Relaxed structures: Ti2Al3

The outermost plane of Al on both faces of a (100) film of Ti2Al3 was replaced by Mg, Si or Ge. The film has 30 atoms in its cell. They relaxed, at the in-plane lattice that an earlier step gave it.

A (100) film of Ti2Al3, about 8 Å thick ({110} on the underlying cubic axes), relaxed in PBEsol:
30
Lattice="21.0704 0 0 0 2.779 0 0 0 19.9566" pbc="T T F"
Al 0 1.389 6.628
Ti 4.635 1.389 6.631
Al 8.266 1.389 6.621
Al 12.804 1.389 6.621
Ti 16.435 1.389 6.631
Al 2.31 0 7.523
Al 18.761 0 7.523
Al 10.535 0 7.627
Ti 6.401 0 8.104
Ti 14.669 0 8.104
Ti 4.205 1.389 9.189
Ti 16.865 1.389 9.189
Al 0 1.389 9.313
Al 8.46 1.389 9.459
Al 12.611 1.389 9.459
Al 2.076 0 10.498
Al 18.995 0 10.498
Al 10.535 0 10.644
Ti 6.33 0 10.768
Ti 14.74 0 10.768
Ti 4.134 1.389 11.852
Ti 16.936 1.389 11.852
Al 0 1.389 12.329
Al 8.226 1.389 12.434
Al 12.845 1.389 12.434
Al 2.269 0 13.336
Ti 5.9 0 13.325
Al 10.535 0 13.329
Ti 15.171 0 13.325
Al 18.802 0 13.336

A (100) film of Ti2Al3, about 8 Å thick ({110} on the underlying cubic axes), relaxed in r2SCAN:
30
Lattice="21.0704 0 0 0 2.779 0 0 0 19.9566" pbc="T T F"
Al 0 1.389 6.585
Ti 4.587 1.389 6.587
Al 8.32 1.389 6.623
Al 12.751 1.389 6.623
Ti 16.484 1.389 6.587
Al 2.287 0 7.52
Al 18.784 0 7.52
Al 10.535 0 7.698
Ti 6.406 0 8.069
Ti 14.665 0 8.069
Ti 4.198 1.389 9.182
Ti 16.872 1.389 9.182
Al 0 1.389 9.268
Al 8.473 1.389 9.457
Al 12.597 1.389 9.457
Al 2.062 0 10.499
Al 19.008 0 10.499
Al 10.535 0 10.689
Ti 6.337 0 10.775
Ti 14.733 0 10.775
Ti 4.129 1.389 11.887
Ti 16.941 1.389 11.887
Al 0 1.389 12.259
Al 8.249 1.389 12.437
Al 12.822 1.389 12.437
Al 2.216 0 13.333
Al 18.855 0 13.333
Ti 5.949 0 13.37
Al 10.535 0 13.372
Ti 15.122 0 13.37

A (100) film of Ti2Al3, about 8 Å thick ({110} on the underlying cubic axes), with Mg for the outermost Al, relaxed in PBEsol:
30
Lattice="21.0704 0 0 0 2.779 0 0 0 19.7142" pbc="T T F"
Mg 0 1.389 6.032
Mg 8.46 1.389 6.264
Mg 12.61 1.389 6.264
Ti 4.485 1.389 6.56
Ti 16.586 1.389 6.56
Al 2.196 0 7.588
Al 18.874 0 7.588
Ti 6.355 0 7.928
Al 10.535 0 7.934
Ti 14.716 0 7.928
Al 0 1.389 8.941
Ti 4.197 1.389 9.118
Ti 16.874 1.389 9.118
Al 8.471 1.389 9.289
Al 12.6 1.389 9.289
Al 2.064 0 10.425
Al 19.006 0 10.425
Ti 6.339 0 10.597
Ti 14.732 0 10.597
Al 10.535 0 10.773
Al 0 1.389 11.78
Ti 4.181 1.389 11.786
Ti 16.89 1.389 11.786
Al 8.339 1.389 12.126
Al 12.731 1.389 12.126
Ti 6.05 0 13.155
Ti 15.02 0 13.155
Mg 2.075 0 13.45
Mg 18.995 0 13.45
Mg 10.535 0 13.682

A (100) film of Ti2Al3, about 8 Å thick ({110} on the underlying cubic axes), with Mg for the outermost Al, relaxed in r2SCAN:
30
Lattice="21.0704 0 0 0 2.779 0 0 0 19.7142" pbc="T T F"
Mg 0 1.389 6.033
Mg 8.591 1.389 6.273
Mg 12.479 1.389 6.273
Ti 4.426 1.389 6.506
Ti 16.644 1.389 6.506
Al 2.179 0 7.6
Al 18.892 0 7.6
Ti 6.365 0 7.856
Ti 14.705 0 7.856
Al 10.535 0 8.008
Al 0 1.389 8.933
Ti 4.202 1.389 9.117
Ti 16.869 1.389 9.117
Al 8.467 1.389 9.293
Al 12.603 1.389 9.293
Al 2.068 0 10.421
Al 19.002 0 10.421
Ti 6.333 0 10.597
Ti 14.737 0 10.597
Al 10.535 0 10.781
Al 0 1.389 11.706
Ti 4.17 1.389 11.858
Ti 16.9 1.389 11.858
Al 8.356 1.389 12.114
Al 12.714 1.389 12.114
Ti 6.109 0 13.208
Ti 14.962 0 13.208
Mg 1.944 0 13.442
Mg 19.126 0 13.442
Mg 10.535 0 13.681

A (100) film of Ti2Al3, about 8 Å thick ({110} on the underlying cubic axes), with Si for the outermost Al, relaxed in PBEsol:
30
Lattice="21.0704 0 0 0 2.779 0 0 0 19.7142" pbc="T T F"
Ti 4.482 1.389 6.511
Ti 16.589 1.389 6.511
Si 0 1.389 6.748
Si 8.381 1.389 6.777
Si 12.689 1.389 6.777
Al 2.246 0 7.436
Al 18.824 0 7.436
Al 10.535 0 7.525
Ti 6.424 0 7.892
Ti 14.646 0 7.892
Ti 4.238 1.389 9.092
Ti 16.832 1.389 9.092
Al 0 1.389 9.267
Al 8.423 1.389 9.363
Al 12.647 1.389 9.363
Al 2.112 0 10.351
Al 10.535 0 10.447
Al 18.958 0 10.351
Ti 6.297 0 10.623
Ti 14.773 0 10.623
Ti 4.111 1.389 11.823
Ti 16.959 1.389 11.823
Al 0 1.389 12.189
Al 8.289 1.389 12.278
Al 12.781 1.389 12.278
Si 2.154 0 12.937
Si 18.917 0 12.937
Si 10.535 0 12.966
Ti 6.054 0 13.203
Ti 15.017 0 13.203

A (100) film of Ti2Al3, about 8 Å thick ({110} on the underlying cubic axes), with Si for the outermost Al, relaxed in r2SCAN:
30
Lattice="21.0704 0 0 0 2.779 0 0 0 19.7142" pbc="T T F"
Ti 4.407 1.389 6.483
Ti 16.663 1.389 6.483
Si 0 1.389 6.701
Si 8.434 1.389 6.788
Si 12.637 1.389 6.788
Al 2.203 0 7.476
Al 18.867 0 7.476
Al 10.535 0 7.61
Ti 6.427 0 7.849
Ti 14.644 0 7.849
Ti 4.232 1.389 9.092
Ti 16.838 1.389 9.092
Al 0 1.389 9.221
Al 8.435 1.389 9.353
Al 12.636 1.389 9.353
Al 2.1 0 10.362
Al 18.97 0 10.362
Al 10.535 0 10.493
Ti 6.303 0 10.622
Ti 14.768 0 10.622
Ti 4.108 1.389 11.865
Ti 16.962 1.389 11.865
Al 0 1.389 12.104
Al 8.332 1.389 12.239
Al 12.739 1.389 12.239
Si 2.102 0 12.927
Si 18.969 0 12.927
Si 10.535 0 13.013
Ti 6.128 0 13.232
Ti 14.942 0 13.232

A (100) film of Ti2Al3, about 8 Å thick ({110} on the underlying cubic axes), with Ge for the outermost Al, relaxed in PBEsol:
30
Lattice="21.0704 0 0 0 2.779 0 0 0 19.7142" pbc="T T F"
Ge 0 1.389 6.525
Ti 4.494 1.389 6.51
Ti 16.576 1.389 6.51
Ge 8.355 1.389 6.647
Ge 12.715 1.389 6.647
Al 2.277 0 7.466
Al 18.793 0 7.466
Al 10.535 0 7.665
Ti 6.399 0 7.933
Ti 14.672 0 7.933
Ti 4.229 1.389 9.095
Ti 16.842 1.389 9.095
Al 0 1.389 9.154
Al 8.448 1.389 9.353
Al 12.622 1.389 9.353
Al 2.087 0 10.361
Al 18.983 0 10.361
Ti 6.307 0 10.619
Al 10.535 0 10.56
Ti 14.764 0 10.619
Ti 4.136 1.389 11.781
Ti 16.934 1.389 11.781
Al 0 1.389 12.049
Al 8.258 1.389 12.248
Al 12.813 1.389 12.248
Ge 2.18 0 13.067
Ge 18.89 0 13.067
Ti 6.041 0 13.204
Ge 10.535 0 13.19
Ti 15.029 0 13.204

A (100) film of Ti2Al3, about 8 Å thick ({110} on the underlying cubic axes), with Ge for the outermost Al, relaxed in r2SCAN:
30
Lattice="21.0704 0 0 0 2.779 0 0 0 19.7142" pbc="T T F"
Ge 0 1.389 6.501
Ti 4.408 1.389 6.481
Ti 16.662 1.389 6.481
Ge 8.413 1.389 6.651
Ge 12.657 1.389 6.651
Al 2.229 0 7.507
Al 18.841 0 7.507
Al 10.535 0 7.713
Ti 6.4 0 7.885
Ti 14.671 0 7.885
Al 0 1.389 9.134
Ti 4.226 1.389 9.098
Ti 16.844 1.389 9.098
Al 8.461 1.389 9.339
Al 12.609 1.389 9.339
Al 2.074 0 10.375
Al 18.996 0 10.375
Ti 6.309 0 10.616
Al 10.535 0 10.581
Ti 14.762 0 10.616
Ti 4.135 1.389 11.83
Ti 16.935 1.389 11.83
Al 0 1.389 12.001
Al 8.306 1.389 12.208
Al 12.764 1.389 12.208
Ge 2.122 0 13.063
Ge 18.948 0 13.063
Ti 6.127 0 13.233
Ge 10.535 0 13.213
Ti 14.943 0 13.233
